Computed properties of GeHfS3 (Pnma)

This crystal was modelled from GeTiS3 (Pnma) by replacing Ti by Hf.

rev-vdW-DF2: plane-wave DFT (Quantum ESPRESSO), gave the structure
HSE06: hybrid DFT (VASP), at the rev-vdW-DF2 geometry
r2SCAN+rVV10: meta-GGA DFT (VASP), at the rev-vdW-DF2 geometry

Computing times, on virtual CPUs of a shared server
Method | k-points | One run
rev-vdW-DF2 (Quantum ESPRESSO) | 3×6×2 | 7.6 min on 16 CPUs
r2SCAN+rVV10 (VASP) | 3×6×2 | not given
HSE06 (VASP) | 1×3×1 | not given
One run is the wall time to compute the 20-atom cell from scratch, at fixed geometry with those k-points, plus any analysis of its bands, orbitals and charges, which differs between methods.

The HSE06 k-mesh misses a band edge, which was reached by a step of 0.08 eV along the rev-vdW-DF2 bands. The formation energy's elemental references include the S8 molecule.

The crystal is orthorhombic (Pnma). Its primitive cell in extended XYZ format, in Å:
20
Lattice="0 0 9.312 3.6233 0 0 0 13.4733 0" pbc="T T T"
S 0.906 5.23 0.096
S 0.906 1.506 4.752
S 2.717 8.243 9.216
S 2.717 11.967 4.56
S 2.717 3.838 6.716
S 2.717 2.898 2.06
S 0.906 9.635 2.596
S 0.906 10.575 7.252
S 0.906 6.901 6.242
S 0.906 13.309 1.586
S 2.717 6.573 3.07
S 2.717 0.164 7.726
Hf 2.717 6.098 7.829
Hf 2.717 0.638 3.173
Hf 0.906 7.375 1.483
Hf 0.906 12.835 6.139
Ge 0.906 4.591 5.238
Ge 0.906 2.145 0.582
Ge 2.717 8.882 4.074
Ge 2.717 11.328 8.73

Hf has 6 S at 2.52 to 2.56 Å; Ge has 3 S at 2.46 to 2.52 Å.

Band gap (eV): rev-vdW-DF2 gives 1.08, HSE06 gives 1.79, r2SCAN+rVV10 gives 1.29
Formation energy (eV/atom): rev-vdW-DF2 gives −1.211
Volume per atom (Å³): rev-vdW-DF2 gives 22.73

In rev-vdW-DF2 the gap is nearly direct; the valence edge is mainly S p; the conduction edge is mainly Hf d.